Relaxed structures: AgBSe2

In AgBSe2, a fraction x of the Se atoms was replaced by Te. Every composition used one cell of 8 atoms with 4 of these sites, and the atoms and the lattice relaxed.

AgBSe2 (I-42d), relaxed in OFR2 (VASP):
{"group": "I-42d", "cell": {"a": 5.723, "c": 9.212}, "sites": [["Ag", "4a", 0, 0, 0], ["B", "4b", 0, 0, 0.5], ["Se", "8d", 0.1735, 0.75, 0.625]]}

AgBSe2 (I-42d), relaxed in r2SCAN+rVV10 (our DFT code):
{"group": "I-42d", "cell": {"a": 5.774, "c": 9.043}, "sites": [["Ag", "4a", 0, 0, 0], ["B", "4b", 0, 0, 0.5], ["Se", "8d", 0.1705, 0.75, 0.625]]}

AgBSe2 (I-42d), relaxed in LDA (CP2K):
{"group": "I-42d", "cell": {"a": 5.628, "c": 9.236}, "sites": [["Ag", "4a", 0, 0, 0], ["B", "4b", 0, 0, 0.5], ["Se", "8d", 0.1753, 0.75, 0.625]]}

Ag2B2TeSe3 (C2), relaxed in PBEsol (our DFT code):
{"group": "C2", "cell": {"a": 10.726, "b": 5.667, "c": 5.926, "beta": 119.55}, "sites": [["Ag", "4c", 0.1378, 0.1572, 0.4098], ["B", "4c", 0.1292, 0.6073, 0.8931], ["Se", "2a", 0, 0.4215, 0], ["Se", "4c", 0.2344, 0.8781, 0.1539], ["Te", "2b", 0, 0.7932, 0.5]]}

Ag2B2TeSe3 (C2), relaxed in r2SCAN (our DFT code):
{"group": "C2", "cell": {"a": 10.721, "b": 5.77, "c": 6.043, "beta": 120.09}, "sites": [["Ag", "4c", 0.1376, 0.1573, 0.4078], ["B", "4c", 0.1296, 0.6079, 0.8926], ["Se", "2a", 0, 0.4277, 0], ["Se", "4c", 0.2354, 0.8754, 0.1509], ["Te", "2b", 0, 0.7911, 0.5]]}

AgBTeSe (I212121), relaxed in PBEsol (our DFT code):
{"group": "I2_12_12_1", "cell": {"a": 5.635, "b": 6.114, "c": 9.683}, "sites": [["Ag", "4c", 0, 0.25, 0.5988], ["B", "4c", 0, 0.25, 0.1169], ["Se", "4b", 0.25, 0.0844, 0], ["Te", "4a", 0.1961, 0.5, 0.25]]}

AgBTeSe (I212121), relaxed in r2SCAN (our DFT code):
{"group": "I2_12_12_1", "cell": {"a": 5.754, "b": 6.221, "c": 9.636}, "sites": [["Ag", "4c", 0, 0.25, 0.6011], ["B", "4c", 0, 0.25, 0.1157], ["Se", "4b", 0.25, 0.0878, 0], ["Te", "4a", 0.1914, 0.5, 0.25]]}

AgBTeSe (I212121), relaxed in OFR2 (VASP):
{"group": "I2_12_12_1", "cell": {"a": 5.688, "b": 6.141, "c": 9.702}, "sites": [["Ag", "4c", 0, 0.25, 0.6013], ["B", "4c", 0, 0.25, 0.1166], ["Se", "4b", 0.25, 0.0839, 0], ["Te", "4a", 0.1953, 0.5, 0.25]]}

AgBTeSe (I212121), relaxed in r2SCAN+rVV10 (our DFT code):
{"group": "I2_12_12_1", "cell": {"a": 5.726, "b": 6.21, "c": 9.544}, "sites": [["Ag", "4c", 0, 0.25, 0.5986], ["B", "4c", 0, 0.25, 0.1163], ["Se", "4b", 0.25, 0.0875, 0], ["Te", "4a", 0.193, 0.5, 0.25]]}

AgBTeSe (I212121), relaxed in LDA (CP2K):
{"group": "I2_12_12_1", "cell": {"a": 5.577, "b": 6.089, "c": 9.683}, "sites": [["Ag", "4c", 0, 0.25, 0.5944], ["B", "4c", 0, 0.25, 0.1175], ["Se", "4b", 0.25, 0.0843, 0], ["Te", "4a", 0.1984, 0.5, 0.25]]}

Ag2B2Te3Se (C2), relaxed in PBEsol (our DFT code):
{"group": "C2", "cell": {"a": 11.278, "b": 6.059, "c": 5.82, "beta": 117.7}, "sites": [["Ag", "4c", 0.1079, 0.8998, 0.8937], ["B", "4c", 0.1218, 0.3592, 0.3922], ["Se", "2b", 0, 0.1796, 0.5], ["Te", "2a", 0, 0.5326, 0], ["Te", "4c", 0.2359, 0.6348, 0.6798]]}

AgBTe2 (I-42d), relaxed in PBEsol (our DFT code):
{"group": "I-42d", "cell": {"a": 5.995, "c": 10.453}, "sites": [["Ag", "4a", 0, 0, 0], ["B", "4b", 0, 0, 0.5], ["Te", "8d", 0.1888, 0.75, 0.625]]}

AgBTe2 (I-42d), relaxed in r2SCAN (our DFT code):
{"group": "I-42d", "cell": {"a": 6.112, "c": 10.404}, "sites": [["Ag", "4a", 0, 0, 0], ["B", "4b", 0, 0, 0.5], ["Te", "8d", 0.1854, 0.75, 0.625]]}

AgBTe2 (I-42d), relaxed in OFR2 (VASP):
{"group": "I-42d", "cell": {"a": 6.035, "c": 10.458}, "sites": [["Ag", "4a", 0, 0, 0], ["B", "4b", 0, 0, 0.5], ["Te", "8d", 0.1891, 0.75, 0.625]]}

AgBTe2 (I-42d), relaxed in r2SCAN+rVV10 (our DFT code):
{"group": "I-42d", "cell": {"a": 6.086, "c": 10.328}, "sites": [["Ag", "4a", 0, 0, 0], ["B", "4b", 0, 0, 0.5], ["Te", "8d", 0.1862, 0.75, 0.625]]}

AgBTe2 (I-42d), relaxed in LDA (CP2K):
{"group": "I-42d", "cell": {"a": 5.972, "c": 10.451}, "sites": [["Ag", "4a", 0, 0, 0], ["B", "4b", 0, 0, 0.5], ["Te", "8d", 0.1891, 0.75, 0.625]]}
